Relaxed structures: CaTiSiO5

Biaxial strain was applied to CaTiSiO5 in the (100) plane. Positive strain is tensile. The atoms and the rest of the lattice relaxed, so that the only stress is the imposed one.

CaTiSiO5 (C2/c), +1.5% biaxial strain in the (100) plane, relaxed in PBEsol (GPAW):
{"group": "C2/c", "cell": {"a": 6.565, "b": 8.832, "c": 7.158, "beta": 114.36}, "sites": [["Ca", "4e", 0, 0.1727, 0.75], ["O", "4e", 0, 0.4315, 0.75], ["O", "8f", 0.1011, 0.2883, 0.1165], ["O", "8f", 0.1861, 0.0637, 0.4092], ["Si", "4e", 0, 0.1819, 0.25], ["Ti", "4b", 0, 0.5, 0]]}

CaTiSiO5 (C2/c), +3% biaxial strain in the (100) plane, relaxed in PBEsol (GPAW):
{"group": "C2/c", "cell": {"a": 6.551, "b": 8.963, "c": 7.264, "beta": 114.86}, "sites": [["Ca", "4e", 0, 0.1746, 0.75], ["O", "4e", 0, 0.4333, 0.75], ["O", "8f", 0.1, 0.2889, 0.1178], ["O", "8f", 0.1864, 0.0646, 0.4069], ["Si", "4e", 0, 0.1829, 0.25], ["Ti", "4b", 0, 0.5, 0]]}

CaTiSiO5 (C2/c), +4.5% biaxial strain in the (100) plane, relaxed in PBEsol (GPAW):
{"group": "C2/c", "cell": {"a": 6.535, "b": 9.093, "c": 7.369, "beta": 115.34}, "sites": [["Ca", "4e", 0, 0.1767, 0.75], ["O", "4e", 0, 0.4349, 0.75], ["O", "8f", 0.0996, 0.2894, 0.1195], ["O", "8f", 0.1868, 0.0659, 0.4049], ["Si", "4e", 0, 0.1841, 0.25], ["Ti", "4b", 0, 0.5, 0]]}

CaTiSiO5 (C2/c), +4.5% biaxial strain in the (100) plane, other dimensions held, relaxed in PBEsol (GPAW):
{"group": "C2/c", "cell": {"a": 6.625, "b": 9.093, "c": 7.369, "beta": 114.76}, "sites": [["Ca", "4e", 0, 0.1777, 0.75], ["O", "4e", 0, 0.436, 0.75], ["O", "8f", 0.0961, 0.2882, 0.1169], ["O", "8f", 0.1879, 0.0645, 0.401], ["Si", "4e", 0, 0.1822, 0.25], ["Ti", "4b", 0, 0.5, 0]]}
